Relaxed structures: PH4I

In PH4I, one P atom in 8 was replaced by Mo, Sn or Sb. All runs used one cell of 48 atoms, in which the atoms and the lattice relaxed.

Mo substituting for P in PH4I (P4/nmm), 1 in 8, spin-polarized, relaxed in r2SCAN+D3(BJ):
{"group": "I-4m2", "cell": {"a": 12.701, "c": 8.866}, "sites": [["H", "8i", 0, 0.08, 0.8487], ["H", "8i", 0, 0.0893, 0.4067], ["H", "8i", 0, 0.4081, 0.9258], ["H", "8i", 0, 0.4121, 0.3903], ["H", "16j", 0.1586, 0.2457, 0.4077], ["H", "16j", 0.1621, 0.2537, 0.9078], ["I", "8i", 0, 0.2122, 0.1494], ["I", "8i", 0, 0.2712, 0.6791], ["Mo", "2a", 0, 0, 0], ["P", "2b", 0, 0, 0.5], ["P", "4f", 0, 0.5, 0.0137], ["P", "8g", 0.2481, 0.2481, 0.5]]}

Mo substituting for P in PH4I (P4/nmm), 1 in 8, spin-polarized, relaxed in rVV10:
{"group": "I-4m2", "cell": {"a": 12.749, "c": 8.863}, "sites": [["H", "8i", 0, 0.0824, 0.849], ["H", "8i", 0, 0.0899, 0.406], ["H", "8i", 0, 0.4077, 0.9263], ["H", "8i", 0, 0.4115, 0.3879], ["H", "16j", 0.1582, 0.2455, 0.4065], ["H", "16j", 0.1616, 0.254, 0.9072], ["I", "8i", 0, 0.2147, 0.1558], ["I", "8i", 0, 0.271, 0.6824], ["Mo", "2a", 0, 0, 0], ["P", "2b", 0, 0, 0.5], ["P", "4f", 0, 0.5, 0.0153], ["P", "8g", 0.248, 0.248, 0.5]]}

Sn substituting for P in PH4I (P4/nmm), 1 in 8, spin-polarized, relaxed in r2SCAN+D3(BJ):
{"group": "I-4m2", "cell": {"a": 12.612, "c": 9.378}, "sites": [["H", "8i", 0, 0.0904, 0.4124], ["H", "8i", 0, 0.1096, 0.8904], ["H", "8i", 0, 0.4096, 0.4057], ["H", "8i", 0, 0.41, 0.9184], ["H", "16j", 0.1511, 0.2429, 0.914], ["H", "16j", 0.1681, 0.2567, 0.4113], ["I", "8i", 0, 0.2552, 0.2068], ["I", "8i", 0, 0.2597, 0.6819], ["P", "2b", 0, 0, 0.5], ["P", "4f", 0, 0.5, 0.0062], ["P", "8g", 0.2422, 0.2422, 0], ["Sn", "2a", 0, 0, 0]]}

Sn substituting for P in PH4I (P4/nmm), 1 in 8, spin-polarized, relaxed in rVV10:
{"group": "I-4m2", "cell": {"a": 12.685, "c": 9.331}, "sites": [["H", "8i", 0, 0.0908, 0.4111], ["H", "8i", 0, 0.1104, 0.8887], ["H", "8i", 0, 0.4092, 0.4046], ["H", "8i", 0, 0.4097, 0.9168], ["H", "16j", 0.1509, 0.2433, 0.9127], ["H", "16j", 0.1677, 0.2564, 0.4098], ["I", "8i", 0, 0.2545, 0.2105], ["I", "8i", 0, 0.2603, 0.6853], ["P", "2b", 0, 0, 0.5], ["P", "4f", 0, 0.5, 0.006], ["P", "8g", 0.2423, 0.2423, 0], ["Sn", "2a", 0, 0, 0]]}

Sb substituting for P in PH4I (P4/nmm), 1 in 8, relaxed in r2SCAN+D3(BJ):
{"group": "I-4m2", "cell": {"a": 12.583, "c": 9.348}, "sites": [["H", "8i", 0, 0.0907, 0.4122], ["H", "8i", 0, 0.1077, 0.8924], ["H", "8i", 0, 0.4094, 0.4098], ["H", "8i", 0, 0.4097, 0.9141], ["H", "16j", 0.1567, 0.2483, 0.9132], ["H", "16j", 0.1622, 0.2518, 0.411], ["I", "8i", 0, 0.253, 0.2013], ["I", "8i", 0, 0.255, 0.6886], ["P", "2b", 0, 0, 0.5], ["P", "4f", 0, 0.5, 0.0022], ["P", "8g", 0.2478, 0.2478, 0], ["Sb", "2a", 0, 0, 0]]}

Sb substituting for P in PH4I (P4/nmm), 1 in 8, relaxed in rVV10:
{"group": "I-4m2", "cell": {"a": 12.668, "c": 9.302}, "sites": [["H", "8i", 0, 0.0909, 0.4108], ["H", "8i", 0, 0.1085, 0.89], ["H", "8i", 0, 0.4092, 0.4085], ["H", "8i", 0, 0.4095, 0.9126], ["H", "16j", 0.1564, 0.2482, 0.9118], ["H", "16j", 0.1621, 0.252, 0.4096], ["I", "8i", 0, 0.253, 0.205], ["I", "8i", 0, 0.2553, 0.6919], ["P", "2b", 0, 0, 0.5], ["P", "4f", 0, 0.5, 0.0021], ["P", "8g", 0.2477, 0.2477, 0], ["Sb", "2a", 0, 0, 0]]}
